Relaxed structures: K2InBiI6

In K2InBiI6, every Bi atom was replaced by Sc, As, Y or Sb. Each began in the structure of K2InBiI6, and the atoms and the lattice relaxed within its symmetry.

K2InScI6 (R3), relaxed in PBEsol (VASP):
{"group": "R3", "cell": {"a": 8.408, "c": 20.863}, "sites": [["I", "9b", 0.038, 0.6246, 0.0404], ["I", "9b", 0.0829, 0.3613, 0.8809], ["In", "3a", 0, 0, 0.7863], ["K", "3a", 0, 0, 0.5047], ["K", "3a", 0, 0, 0.9924], ["Sc", "3a", 0, 0, 0.2917]]}

K2InScI6 (R3), relaxed in r2SCAN (VASP):
{"group": "R3", "cell": {"a": 8.506, "c": 21.438}, "sites": [["I", "9b", 0.0383, 0.7441, 0.3735], ["I", "9b", 0.0792, 0.3632, 0.8829], ["In", "3a", 0, 0, 0.7855], ["K", "3a", 0, 0, 0.5022], ["K", "3a", 0, 0, 0.9897], ["Sc", "3a", 0, 0, 0.2923]]}

K2InAsI6 (R3), relaxed in PBEsol (VASP):
{"group": "R3", "cell": {"a": 8.289, "c": 20.748}, "sites": [["As", "3a", 0, 0, 0.2901], ["I", "9b", 0.0234, 0.5924, 0.0384], ["I", "9b", 0.0989, 0.3509, 0.8784], ["In", "3a", 0, 0, 0.7878], ["K", "3a", 0, 0, 0.0025], ["K", "3a", 0, 0, 0.508]]}

K2InAsI6 (R3), relaxed in r2SCAN (VASP):
{"group": "R3", "cell": {"a": 8.404, "c": 21.104}, "sites": [["As", "3a", 0, 0, 0.2898], ["I", "9b", 0.0244, 0.5977, 0.0387], ["I", "9b", 0.0964, 0.3543, 0.8797], ["In", "3a", 0, 0, 0.7867], ["K", "3a", 0, 0, 0.0009], ["K", "3a", 0, 0, 0.5065]]}

K2InYI6 (R3), relaxed in PBEsol (VASP):
{"group": "R3", "cell": {"a": 8.508, "c": 21.476}, "sites": [["I", "9b", 0.0178, 0.4024, 0.4524], ["I", "9b", 0.0671, 0.6979, 0.29], ["In", "3a", 0, 0, 0.2145], ["K", "3a", 0, 0, 0.0118], ["K", "3a", 0, 0, 0.4996], ["Y", "3a", 0, 0, 0.708]]}

K2InYI6 (R3), relaxed in r2SCAN (VASP):
{"group": "R3", "cell": {"a": 8.597, "c": 22.084}, "sites": [["I", "9b", 0.0276, 0.7308, 0.3762], ["I", "9b", 0.0648, 0.3536, 0.883], ["In", "3a", 0, 0, 0.7851], ["K", "3a", 0, 0, 0.4977], ["K", "3a", 0, 0, 0.9856], ["Y", "3a", 0, 0, 0.2927]]}

K2InSbI6 (R3), relaxed in PBEsol (VASP):
{"group": "R3", "cell": {"a": 8.425, "c": 21.576}, "sites": [["I", "9b", 0.0216, 0.6094, 0.042], ["I", "9b", 0.0781, 0.3421, 0.8793], ["In", "3a", 0, 0, 0.7884], ["K", "3a", 0, 0, 0.5007], ["K", "3a", 0, 0, 0.9944], ["Sb", "3a", 0, 0, 0.2915]]}

K2InSbI6 (R3), relaxed in r2SCAN (VASP):
{"group": "R3", "cell": {"a": 8.54, "c": 21.962}, "sites": [["I", "9b", 0.0136, 0.4073, 0.4525], ["I", "9b", 0.074, 0.7159, 0.2914], ["In", "3a", 0, 0, 0.2122], ["K", "3a", 0, 0, 0.0085], ["K", "3a", 0, 0, 0.5009], ["Sb", "3a", 0, 0, 0.7079]]}
